Relaxed structures: ZnSiN2

Biaxial strain was applied to ZnSiN2 in the (0001) plane. Positive strain is tensile. Indices refer to the conventional cell of the ordered crystal (R3m). The atoms and the rest of the lattice relaxed, so that the only stress is the imposed one.

ZnSiN2 (R3m), -1.6% biaxial strain in the (0001) plane, relaxed in PBE (GPAW):
{"group": "R3m", "cell": {"a": 3.04, "c": 15.794}, "sites": [["N", "3a", 0, 0, 0.1123], ["N", "3a", 0, 0, 0.6322], ["Si", "3a", 0, 0, 0.0074], ["Zn", "3a", 0, 0, 0.4981]]}

ZnSiN2 (R3m), -0.8% biaxial strain in the (0001) plane, relaxed in PBE (GPAW):
{"group": "R3m", "cell": {"a": 3.064, "c": 15.732}, "sites": [["N", "3a", 0, 0, 0.1128], ["N", "3a", 0, 0, 0.6324], ["Si", "3a", 0, 0, 0.0072], ["Zn", "3a", 0, 0, 0.4975]]}

ZnSiN2 (R3m), +0.8% biaxial strain in the (0001) plane, relaxed in PBE (GPAW):
{"group": "R3m", "cell": {"a": 3.114, "c": 15.612}, "sites": [["N", "3a", 0, 0, 0.1138], ["N", "3a", 0, 0, 0.6328], ["Si", "3a", 0, 0, 0.007], ["Zn", "3a", 0, 0, 0.4964]]}

ZnSiN2 (R3m), +1.6% biaxial strain in the (0001) plane, relaxed in PBE (GPAW):
{"group": "R3m", "cell": {"a": 3.138, "c": 15.553}, "sites": [["N", "3a", 0, 0, 0.3671], ["N", "3a", 0, 0, 0.8858], ["Si", "3a", 0, 0, 0.9931], ["Zn", "3a", 0, 0, 0.5041]]}

ZnSiN2 (R3m), +1.6% biaxial strain in the (0001) plane, other dimensions held, relaxed in PBE (GPAW):
{"group": "R3m", "cell": {"a": 3.138, "c": 15.671}, "sites": [["N", "3a", 0, 0, 0.3669], ["N", "3a", 0, 0, 0.8861], ["Si", "3a", 0, 0, 0.9928], ["Zn", "3a", 0, 0, 0.5042]]}
